Sr2GdSb2As2 (Fdd2)

The starting structure is that of Sr3As4 (Fdd2), with the Sr on one of its sites replaced by Gd, and the As on one of its sites replaced by Sb.

VASP relaxed the atoms and the lattice in PBE+U, with PBE PAW potentials (As, Sr_sv, Sb, Gd), a 520 eV cutoff, Gaussian smearing of 0.1 eV, U = 6 eV on Gd f and 4×3×3 k-points along the computed cell's own vectors. The spins are collinear and spin–orbit coupling is left out, so no moment has an orbital part. An atom's moment is the part within a sphere round it, so the atoms' moments needn't add up to the cell's. In a test, a search of spin orders like the one below ended with antiparallel spins for three in four known antiferromagnets, and with parallel ones for seven in eight ferromagnets.

Computing times, on virtual CPUs of a shared server
Method | k-points | Work | Runs | Total CPU time
PBE+U (VASP) | 4×3×3 | 1 cell of 28 atoms, relaxed | 9 | 56 h
A total includes any relaxation, mostly from another method's geometry, and further runs for band edges, spin states, other properties or references, whose cells and meshes can differ.

The PBE+U formation energy is against the pure elements, each relaxed by the same method, and has no fitted corrections. In a test on known compounds, such values lay typically 0.05 eV per atom from measured enthalpies, and over 0.18 in one case of ten. It doesn't show whether the crystal is stable against other compounds.

The crystal is orthorhombic (Fdd2). Its 28-atom cell in extended XYZ format, in Å:
28
Lattice="-7.8023 0 -2.9965 0 -9.0546 -2.9965 -7.8023 0 8.9894" pbc="T T T"
As -10.461 -4.743 -0.221
As -5.144 -4.312 -3.218
As -1.243 -0.215 1.277
As -6.56 -8.839 -4.716
As -10.461 -4.743 5.772
As -5.144 -4.312 2.775
As -9.045 -0.215 4.273
As -6.56 -8.839 1.277
Sr -7.781 -3.094 -1.299
Sr -7.823 -5.961 -4.296
Sr -3.922 -7.621 -2.798
Sr -3.88 -1.434 3.195
Sr -7.781 -3.094 4.694
Sr -7.823 -5.961 1.697
Sr -11.724 -7.621 0.199
Sr -11.682 -1.434 6.192
Sb -6.345 -6.193 -1.192
Sb -1.458 -2.861 -1.192
Sb -2.444 -7.389 0.307
Sb -5.359 -1.666 0.307
Sb -6.345 -6.193 4.801
Sb -9.26 -2.861 1.805
Sb -10.246 -7.389 3.303
Sb -13.161 -1.666 3.303
Gd -3.901 -4.527 -0.084
Gd -7.802 0 1.414
Gd -11.703 -4.527 2.913
Gd -7.802 0 7.407

Spin moments in μB, in the same order of atoms:
PBE+U: 0.00 0.00 0.00 0.00 0.00 0.00 0.00 0.00 0.00 0.00 0.00 0.00 0.00 0.00 0.00 0.00 0.00 −0.02 0.00 0.00 0.00 0.02 0.00 0.00 6.92 −6.92 −6.92 6.92

Property | Method and value
Net spin moment of the 28-atom cell | PBE+U gives 0.00 μB
Formation energy | PBE+U gives −0.859 eV/atom
Volume | PBE+U gives 30.24 Å³ per atom

In PBE+U the state given has antiparallel spins that cancel, and no gap or one of under 0.1 eV. Its spins started with sizes of 7 μB on Gd. The cell was doubled to hold this order. The crystal was first relaxed from a start with parallel spins, and two other patterns of signs were then tried at that geometry. The lower lay 5 meV per atom of Gd below the first state, so it was relaxed in its turn and is the one given. The first had parallel spins, with a net moment of 28.28 μB for this cell. So small a difference leaves the true order open. The relaxation kept the symmetry of the atoms and their starting spins. Any distortions of under 0.02 Å were then averaged out.